Relaxed structures: BiVSe4

In BiVSe4, every V atom was replaced by P, As, Nb or Ta. Each began in the structure of BiVSe4, and the atoms and the lattice relaxed within its symmetry.

BiVSe4 (Cm), unstable to distortion according to a learned potential, relaxed in PBE (VASP):
{"group": "Cm", "cell": {"a": 13.19, "b": 3.556, "c": 6.809, "beta": 97.89}, "sites": [["Bi", "2a", 0.4859, 0.5, 0.3424], ["Se", "2a", 0.1254, 0, 0.7335], ["Se", "2a", 0.1283, 0.5, 0.1551], ["Se", "2a", 0.3683, 0, 0.0604], ["Se", "2a", 0.3842, 0.5, 0.6939], ["V", "2a", 0.0149, 0.5, 0.8505]]}

BiVSe4 (Cm), unstable to distortion according to a learned potential, relaxed in SCAN (VASP):
{"group": "Cm", "cell": {"a": 12.646, "b": 3.591, "c": 6.762, "beta": 98.76}, "sites": [["Bi", "2a", 0.02, 0, 0.6665], ["Se", "2a", 0.1163, 0, 0.3078], ["Se", "2a", 0.1367, 0.5, 0.9397], ["Se", "2a", 0.3683, 0, 0.8391], ["Se", "2a", 0.3706, 0.5, 0.2639], ["V", "2a", 0.481, 0, 0.1472]]}

BiPSe4 (Cm), unstable to distortion according to a learned potential, relaxed in SCAN (VASP):
{"group": "Cm", "cell": {"a": 12.387, "b": 4.062, "c": 7.843, "beta": 110.98}, "sites": [["Bi", "2a", 0.4242, 0.5, 0.7201], ["P", "2a", 0.0734, 0.5, 0.0758], ["Se", "2a", 0.1055, 0.5, 0.8038], ["Se", "2a", 0.1785, 0, 0.2278], ["Se", "2a", 0.3446, 0.5, 0.3554], ["Se", "2a", 0.3809, 0, 0.9814]]}

BiAsSe4 (Cm), unstable to distortion according to a learned potential, relaxed in SCAN (VASP):
{"group": "Cm", "cell": {"a": 11.483, "b": 3.782, "c": 7.528, "beta": 95.88}, "sites": [["As", "2a", 0.436, 0, 0.2187], ["Bi", "2a", 0.0455, 0, 0.6651], ["Se", "2a", 0.1137, 0, 0.293], ["Se", "2a", 0.2041, 0.5, 0.7735], ["Se", "2a", 0.29, 0.5, 0.3025], ["Se", "2a", 0.4036, 0, 0.9116]]}

BiNbSe4 (Cm), relaxed in SCAN (VASP):
{"group": "Cm", "cell": {"a": 13.144, "b": 3.693, "c": 6.8, "beta": 99.28}, "sites": [["Bi", "2a", 0.4786, 0.5, 0.3303], ["Nb", "2a", 0.0195, 0.5, 0.8492], ["Se", "2a", 0.1293, 0.5, 0.1742], ["Se", "2a", 0.1326, 0, 0.728], ["Se", "2a", 0.365, 0, 0.07], ["Se", "2a", 0.382, 0.5, 0.684]]}

BiTaSe4 (Cm), relaxed in PBE (VASP):
{"group": "Cm", "cell": {"a": 14.043, "b": 3.657, "c": 6.881, "beta": 97.98}, "sites": [["Bi", "2a", 0.0145, 0, 0.6628], ["Se", "2a", 0.1136, 0, 0.3144], ["Se", "2a", 0.126, 0.5, 0.9272], ["Se", "2a", 0.376, 0.5, 0.273], ["Se", "2a", 0.3769, 0, 0.8349], ["Ta", "2a", 0.486, 0, 0.1521]]}

BiTaSe4 (Cm), relaxed in SCAN (VASP):
{"group": "Cm", "cell": {"a": 13.26, "b": 3.675, "c": 6.825, "beta": 98.95}, "sites": [["Bi", "2a", 0.4785, 0.5, 0.3297], ["Se", "2a", 0.1278, 0.5, 0.1709], ["Se", "2a", 0.1309, 0, 0.7284], ["Se", "2a", 0.3668, 0, 0.0698], ["Se", "2a", 0.3836, 0.5, 0.6871], ["Ta", "2a", 0.0194, 0.5, 0.8498]]}

BiTaSe4 (Cm), held on the lattice of BiVSe4, relaxed in PBE (VASP):
{"group": "Cm", "cell": {"a": 13.185, "b": 3.556, "c": 6.808, "beta": 97.73}, "sites": [["Bi", "2a", 0.4874, 0.5, 0.3421], ["Se", "2a", 0.1322, 0.5, 0.165], ["Se", "2a", 0.1325, 0, 0.7253], ["Se", "2a", 0.3652, 0, 0.074], ["Se", "2a", 0.3771, 0.5, 0.6819], ["Ta", "2a", 0.0127, 0.5, 0.8474]]}

BiTaSe4 (Cm), held on the lattice of BiVSe4, relaxed in SCAN (VASP):
{"group": "Cm", "cell": {"a": 12.667, "b": 3.581, "c": 6.76, "beta": 98.9}, "sites": [["Bi", "2a", 0.0169, 0, 0.6642], ["Se", "2a", 0.1245, 0, 0.3191], ["Se", "2a", 0.1387, 0.5, 0.9297], ["Se", "2a", 0.3643, 0.5, 0.2719], ["Se", "2a", 0.3645, 0, 0.8286], ["Ta", "2a", 0.484, 0, 0.1509]]}
